Computed properties of Zr2PdPt3Al2 (P3m1)

This crystal was built from Zr2PdNi3Al2 (P3m1) by replacing Ni by Pt.

Our DFT code relaxed the cell in r2SCAN, with our DFT code's soft PAW datasets, plane waves to 500 eV, Gaussian smearing of 0.1 eV. A copy was also relaxed with the hybrid HSE06 (our DFT code).

Computing times, on virtual CPUs of a shared AMD EPYC server
Method | k-points | One run
r2SCAN (our DFT code) | 11×11×5 | 2 min on 1 CPU
OFR2 (VASP) | 11×11×5 | not given
r2SCAN+SOC (our DFT code) | 11×11×5 | 2.6 min on 2 CPUs
HSE06 (our DFT code) | 9×9×4 | 1.7 min on 6 CPUs
HISS (our DFT code) | 9×9×4 | 1.9 min on 6 CPUs
One run is the wall time to compute the 8-atom cell from scratch, at fixed geometry with those k-points, plus any analysis of its bands, orbitals and charges, which differs between methods.

The resistivity is only the part that phonons cause in a perfect, ordered crystal, by the Boltzmann equation with harmonic phonons and no thermal expansion. In tests, half of 74 compounds measured 1.1 to 2 times r2SCAN's value, or 1.2 to 2.1 times PBEsol's, in part from their defects. A quarter measured more, carbides often several times as much, and a few about a third less than was computed. Spin-orbit coupling is left out, and can matter with Pt: in tests with Ta, W, Re, Ir and Pt, leaving it out put the resistivity 4 to 36% low. The mean over directions is the inverse of the mean conductivity, and is near a polycrystal's value. HSE06 tends to make a metal's bands too wide and its moments too large, so a GGA is often nearer to measurement.

The crystal is trigonal, P3m1 (No. 156), with a = 4.274 Å, c = 8.667 Å. Its sites are Al 1c (2/3, 1/3, 0.238), 1c (2/3, 1/3, 0.733); Pt 1a (0, 0, 0.326), 1a (0, 0, 0.655), 1b (1/3, 2/3, 0.149); Zr 1a (0, 0, 0.991), 1b (1/3, 2/3, 0.488); Pd 1b (1/3, 2/3, 0.824).

Property | Method and value
Formation energy (eV/atom) | r2SCAN gives −1.161, HSE06 gives −1.261
Volume per atom (Å³) | r2SCAN gives 17.14, HSE06 gives 17.04
Resistivity from phonons at 300 K (mean over directions), in μΩ cm | r2SCAN gives 31.0

It has no band gap in r2SCAN. It has none in HSE06 or HISS either. The force field EAM disagrees on the volume per atom, giving 18.61 Å³.

At 0 K, r2SCAN finds no imaginary vibration in a supercell of 256 atoms.